Tetragonal CeReIn5 from first principles

CeReIn5 was derived from LaMnIn5 (P4/mmm) by replacing Mn by Re, then replacing La by Ce.

VASP relaxed the cell in PBEsol, with PBE PAW potentials (In_d, Ce, Re), a 500 eV cutoff, Gaussian smearing of 0.1 eV. That geometry also served for r2SCAN+SOC (VASP). A copy was also relaxed with the machine-learned potential MACE-MPA-0.

Computing times, on virtual CPUs of a shared Intel Xeon server
Method | k-points | One run
PBEsol (VASP) | 8×8×5 | 1.8 min on 12 CPUs
r2SCAN+SOC (VASP) | 8×8×5 | 7.8 min on 16 CPUs
r2SCAN (VASP) | 8×8×5 | 3.2 min on 16 CPUs
TM (VASP) | 8×8×5 | 6.8 min on 12 CPUs
MACE-MPA-0 | n/a | under 1 s on 1 CPU
One run is the wall time to compute the 7-atom cell from scratch, at fixed geometry with those k-points, plus any analysis of its bands, orbitals and charges, which differs between methods.

Optical values are for the mean permittivity over polarisations, from direct transitions, broadened by 0.1 eV or more, and lack excitons, local fields and phonons. They have a k-mesh of their own (16×16×10), which can leave them a few per cent off. Free electrons have Gaussian fillings of 0.2 eV here, and an assumed damping of 0.1 eV. In tests on known metals, the reflectance of orange or red light was typically 5 points off, but up to 30 in coloured ones such as copper and gold. Where d or f shells are partly filled, semilocal DFT can put their empty levels several eV too low, or make an insulator a metal, and the spectrum is then far off. PBEsol: Without U the 4f levels lie too near the Fermi level. The spins were started parallel, and another order may lie lower.

Property | Method and value
Formation energy (eV/atom) | PBEsol gives −0.072, MACE-MPA-0 gives −0.071
Spin moment per atom (μB) | PBEsol gives 0.09, r2SCAN+SOC gives 0.14
Volume per atom (Å³) | PBEsol gives 23.31, MACE-MPA-0 gives 24.36
Reflectance at 589 nm (%) | PBEsol gives 49.4
Refractive index at 589 nm | PBEsol gives 2.83

It has no band gap in PBEsol, and the states at the Fermi level are mainly Ce f.

At 0 K, MACE-MPA-0 finds a vibration that is very soft or unstable.

The crystal is tetragonal (P4/mmm). Its primitive cell in JSON:
{"lattice_angstrom": [[0.0, 0.0, 4.7282], [-4.7282, 0.0, 0.0], [0.0, -7.2984, 0.0]], "species": ["Re", "In", "In", "In", "In", "In", "Ce"], "fractional": [[0.0, 0.0, 0.5], [0.5, 0.5, 0.0], [0.0, 0.5, 0.3024], [0.0, 0.5, 0.6976], [0.5, 0.0, 0.3024], [0.5, 0.0, 0.6976], [0.0, 0.0, 0.0]]}